SnTaTe4 (P-6m2)

SnTaTe4 was modelled from MoReS4 (P-6m2; itself made from MoS2 by substitution) by replacing S by Te, then replacing Mo by Sn, then replacing Re by Ta.

VASP relaxed the cell in rev-vdW-DF2, with PBE PAW potentials (Sn_d, Te, Ta_pv), a 450 eV cutoff, Gaussian smearing of 0.1 eV.

Computing times, on virtual CPUs of a shared server
Method | k-points | One run
rev-vdW-DF2 (VASP) | 11×11×3 | 2.4 min on 6 CPUs
revTPSS (VASP) | 11×11×3 | 23 min on 1 CPU
One run is the wall time to compute the 6-atom cell from scratch, at fixed geometry with those k-points, plus any analysis of its bands, orbitals and charges, which differs between methods.

The density of states is a broadened average over interpolated bands, and can be 20% or more from the value at the Fermi level itself.

Formation energy (eV/atom): rev-vdW-DF2 gives −0.106
Volume per atom (Å³): rev-vdW-DF2 gives 29.21
Density of states at E_F (states/eV per atom): rev-vdW-DF2 gives 0.85

It has no band gap in rev-vdW-DF2, and the states at the Fermi level are mainly Te p and Ta d. Local-orbital optB88-vdW in the program CP2K disagrees on the volume per atom, giving 31.35 Å³.

At 0 K, local-orbital optB88-vdW in the program CP2K finds a vibration that is very soft or unstable.

The crystal is hexagonal (P-6m2). Its primitive cell in extended XYZ format, in Å:
6
Lattice="3.6948 0 0 -1.8474 3.1998 0 0 0 14.8246" pbc="T T T"
Te 1.847 1.067 5.18
Te 0 2.133 1.83
Te 1.847 1.067 9.645
Te 0 2.133 12.995
Sn 0 2.133 7.412
Ta 1.847 1.067 0